Relaxed structures: MgCd2ZnO4

In MgCd2ZnO4, every Cd atom was replaced by Ca, Cu, Ge or Hg. Each began in the structure of MgCd2ZnO4, and the atoms and the lattice relaxed within its symmetry.

MgCd2ZnO4 (Pmm2), unstable to distortion according to a learned potential, relaxed in rev-vdW-DF2 (VASP):
{"group": "Pmm2", "cell": {"a": 3.735, "b": 4.62, "c": 6.436}, "sites": [["Cd", "1a", 0, 0, 0.1682], ["Cd", "1c", 0.5, 0, 0.6661], ["Mg", "1b", 0, 0.5, 0.831], ["O", "1a", 0, 0, 0.8327], ["O", "1b", 0, 0.5, 0.1654], ["O", "1c", 0.5, 0, 0.3327], ["O", "1d", 0.5, 0.5, 0.6684], ["Zn", "1d", 0.5, 0.5, 0.3353]]}

MgCa2ZnO4 (Pmm2), unstable to distortion according to a learned potential, relaxed in r2SCAN+D3(BJ) (VASP):
{"group": "Pmm2", "cell": {"a": 3.77, "b": 4.53, "c": 6.494}, "sites": [["Ca", "1a", 0, 0, 0.1687], ["Ca", "1c", 0.5, 0, 0.6656], ["Mg", "1b", 0, 0.5, 0.8318], ["O", "1a", 0, 0, 0.8329], ["O", "1b", 0, 0.5, 0.164], ["O", "1c", 0.5, 0, 0.3328], ["O", "1d", 0.5, 0.5, 0.6697], ["Zn", "1d", 0.5, 0.5, 0.3345]]}

MgCa2ZnO4 (Pmm2), unstable to distortion according to a learned potential, relaxed in rev-vdW-DF2 (VASP):
{"group": "Pmm2", "cell": {"a": 3.782, "b": 4.568, "c": 6.531}, "sites": [["Ca", "1a", 0, 0, 0.1684], ["Ca", "1c", 0.5, 0, 0.6652], ["Mg", "1b", 0, 0.5, 0.8318], ["O", "1a", 0, 0, 0.8329], ["O", "1b", 0, 0.5, 0.1628], ["O", "1c", 0.5, 0, 0.3329], ["O", "1d", 0.5, 0.5, 0.671], ["Zn", "1d", 0.5, 0.5, 0.3348]]}

MgCu2ZnO4 (Pmm2), relaxed in rev-vdW-DF2 (VASP):
{"group": "Pmm2", "cell": {"a": 3.671, "b": 4.165, "c": 5.78}, "sites": [["Cu", "1a", 0, 0, 0.1839], ["Cu", "1c", 0.5, 0, 0.6889], ["Mg", "1b", 0, 0.5, 0.8278], ["O", "1a", 0, 0, 0.8032], ["O", "1b", 0, 0.5, 0.1765], ["O", "1c", 0.5, 0, 0.3008], ["O", "1d", 0.5, 0.5, 0.6847], ["Zn", "1d", 0.5, 0.5, 0.3341]]}

MgGe2ZnO4 (Pmm2), unstable to distortion according to a learned potential, relaxed in rev-vdW-DF2 (VASP):
{"group": "Pmm2", "cell": {"a": 4.174, "b": 4.548, "c": 5.036}, "sites": [["Ge", "1a", 0, 0, 0.2464], ["Ge", "1c", 0.5, 0, 0.7505], ["Mg", "1b", 0, 0.5, 0.7847], ["O", "1a", 0, 0, 0.6396], ["O", "1b", 0, 0.5, 0.2059], ["O", "1c", 0.5, 0, 0.3628], ["O", "1d", 0.5, 0.5, 0.7065], ["Zn", "1d", 0.5, 0.5, 0.3036]]}

MgHg2ZnO4 (Pmm2), unstable to distortion according to a learned potential, relaxed in rev-vdW-DF2 (VASP):
{"group": "Pmm2", "cell": {"a": 4.065, "b": 4.645, "c": 5.655}, "sites": [["Hg", "1a", 0, 0, 0.6745], ["Hg", "1b", 0, 0.5, 0.1655], ["Mg", "1c", 0.5, 0, 0.2148], ["O", "1a", 0, 0, 0.2724], ["O", "1b", 0, 0.5, 0.7647], ["O", "1c", 0.5, 0, 0.8597], ["O", "1d", 0.5, 0.5, 0.3485], ["Zn", "1d", 0.5, 0.5, 0.6999]]}

MgHg2ZnO4 (Pmm2), held on the lattice of MgCd2ZnO4, relaxed in r2SCAN+D3(BJ) (VASP):
{"group": "Pmm2", "cell": {"a": 3.72, "b": 4.557, "c": 6.393}, "sites": [["Hg", "1a", 0, 0, 0.1695], ["Hg", "1c", 0.5, 0, 0.6681], ["Mg", "1b", 0, 0.5, 0.8306], ["O", "1a", 0, 0, 0.8332], ["O", "1b", 0, 0.5, 0.1656], ["O", "1c", 0.5, 0, 0.3331], ["O", "1d", 0.5, 0.5, 0.6659], ["Zn", "1d", 0.5, 0.5, 0.334]]}

MgHg2ZnO4 (Pmm2), held on the lattice of MgCd2ZnO4, relaxed in rev-vdW-DF2 (VASP):
{"group": "Pmm2", "cell": {"a": 3.736, "b": 4.618, "c": 6.437}, "sites": [["Hg", "1a", 0, 0, 0.1684], ["Hg", "1c", 0.5, 0, 0.667], ["Mg", "1b", 0, 0.5, 0.8307], ["O", "1a", 0, 0, 0.8329], ["O", "1b", 0, 0.5, 0.1657], ["O", "1c", 0.5, 0, 0.3329], ["O", "1d", 0.5, 0.5, 0.6672], ["Zn", "1d", 0.5, 0.5, 0.3352]]}
